Computed properties of NaBiTe2 (I41/amd)

This crystal was modelled from NaBiS2 (P4/mmm) by replacing S by Te, then relaxing it anew from a structure of space group I41/amd.

VASP relaxed the cell in r2SCAN, with PBE PAW potentials (Na_pv, Te, Bi_d), a 450 eV cutoff, Gaussian smearing of 0.1 eV. That geometry also served for the hybrid HSE06 (VASP). A copy was also relaxed with PBEsol (VASP).

Computing times, on virtual CPUs of a shared server
Method | k-points | One run
r2SCAN (VASP) | 6×6×6 | not given
r2SCAN (GPAW) | 6×6×6 | 3.7 min on 8 CPUs
PBEsol (VASP) | 6×6×6 | not given
LAK (VASP) | 6×6×6 | not given
HSE06 (VASP) | 3×3×3 | not given
One run is the wall time to compute the 8-atom cell from scratch, at fixed geometry with those k-points, plus any analysis of its bands, orbitals and charges, which differs between methods.

A machine-learned potential finds that this structure, once disturbed, distorts and gains at least 10 meV per atom. Spin-orbit coupling is left out of the properties listed below, though the crystal holds Bi and Te.

Method | Band gap (eV) | Formation energy (eV/atom) | Volume per atom (Å³) | Harmonic-mean electron mass (m_e)
r2SCAN | 0.58 | −0.602 | 32.46 | 0.072
HSE06 | 0.74 | n/a | n/a | n/a
PBEsol | n/a | −0.478 | 31.55 | n/a

In r2SCAN the gap is nearly direct; the valence edge is mainly Te p; the conduction edge is mainly Bi p.

At 0 K, the machine-learned potential MACE-MPA-0 finds it unstable, with imaginary vibration at the zone centre (down to 60i cm⁻¹). In r2SCAN another structure, of space group R-3m, lies 48 meV/atom lower.

{"space_group": "I41/amd (No. 141, origin choice 1)", "abc_angstrom": [6.313, 6.313, 13.032], "angles": [90, 90, 90], "sites": [["Na", "4a", 0, 0, 0], ["Te", "8e", 0, 0, 0.2597], ["Bi", "4b", 0, 0, 0.5]]}

Na has 6 Te at 3.16 to 3.38 Å; Bi has 6 Te at 3.13 to 3.16 Å.